Monoclinic Ta2TiN3 from first principles

This crystal was built from Ta2NbN3 (Cm; itself made from TaN by substitution) by replacing Nb by Ti.

How was it computed?
We optimised the atoms and lattice with plane-wave r2SCAN, keeping the symmetry. For comparison we relaxed it with the hybrid HSE06.

Computing times, on virtual CPUs of a shared AMD EPYC server
Method | k-points | One run
r2SCAN | 13×13×6 | 2 min on 1 CPU
r2SCAN+SOC | 13×13×6 | 2.5 min on 2 CPUs
HSE06 | 11×11×5 | 2 min on 4 CPUs
PBEsol+DMFT (w2dynamics) | 12×12×6 | not given
One run is the wall time to compute the 6-atom cell from scratch, at fixed geometry with those k-points, plus any analysis of its bands, orbitals and charges, which differs between methods. DMFT's k-points and times are for primitive cells, which can have fewer atoms, and one run covers its bands and all the iterations of its loop.

The plasma energy is the unscreened one, from the bands' slopes on the Fermi surface, which was sampled on a fine grid of its own, and not on the k-mesh. It is not the plasmon's energy, which is shifted by transitions between bands. Among metals that have been measured, Drude fits to optical data mostly come within 10% of such values for simple and noble metals. They are up to about 40% lower for transition metals and their compounds, and lower still for strongly correlated ones. The mean over directions is a root mean square. Spin-orbit coupling can matter with Ta: in tests on metals with 5d elements, it lowered the plasma energy by 5% typically and 17% at most. The resistivity is only the part that phonons cause in a perfect, ordered crystal, by the Boltzmann equation with harmonic phonons and no thermal expansion. In tests, half of 74 compounds measured 1.1 to 2 times r2SCAN's value, or 1.2 to 2.1 times PBEsol's, in part from their defects. A quarter measured more, carbides often several times as much, and a few about a third less than was computed. Spin-orbit coupling is left out, and can matter with Ta: in tests with Ta, W, Re, Ir and Pt, leaving it out put the resistivity 4 to 36% low. The mean over directions is the inverse of the mean conductivity, and is near a polycrystal's value. HSE06 tends to make a metal's bands too wide and its moments too large, so a GGA is often nearer to measurement.

Where are the atoms?
Monoclinic, Cm (No. 8), with a = 7.577 Å, b = 2.925 Å, c = 5.789 Å, β = 102.8°
N 2a (0.556, 0, 0.889), 2a (0.221, 0, 0.555), 2a (0.889, 0, 0.223)
Ti 2a (0.168, 0, 0.165)
Ta 2a (0.835, 0, 0.838), 2a (0.498, 0, 0.497)

What does the calculation predict?
Method | Formation energy (eV/atom) | Volume per atom (Å³) | Resistivity from phonons at 300 K (mean over directions), in μΩ cm | Drude plasma energy (mean over directions), in eV
r2SCAN | −1.412 | 10.43 | 39.4 | 3.52
HSE06 | −1.335 | 10.32 | n/a | n/a

It has no band gap in r2SCAN, and the states at the Fermi level are mainly Ti d and Ta d. It has none in HSE06 either. PBEsol in a DFT program disagrees on the resistivity from phonons at 300 K (mean over directions), giving 25.9 μΩ cm. Dynamical mean-field theory (PBEsol+DMFT in w2dynamics; U = 4.6 eV and J = 0.57 eV on Ti d; a static U of 6 eV on N p) describes the paramagnet at 600 K. Such results depend on U and J, and some true Mott insulators stay metals. The paramagnet is a Fermi liquid. It has a mass enhancement of 1.1 and no large unscreened d moment.

What is known of its stability?
At 0 K, r2SCAN finds no imaginary vibration in a supercell of 300 atoms.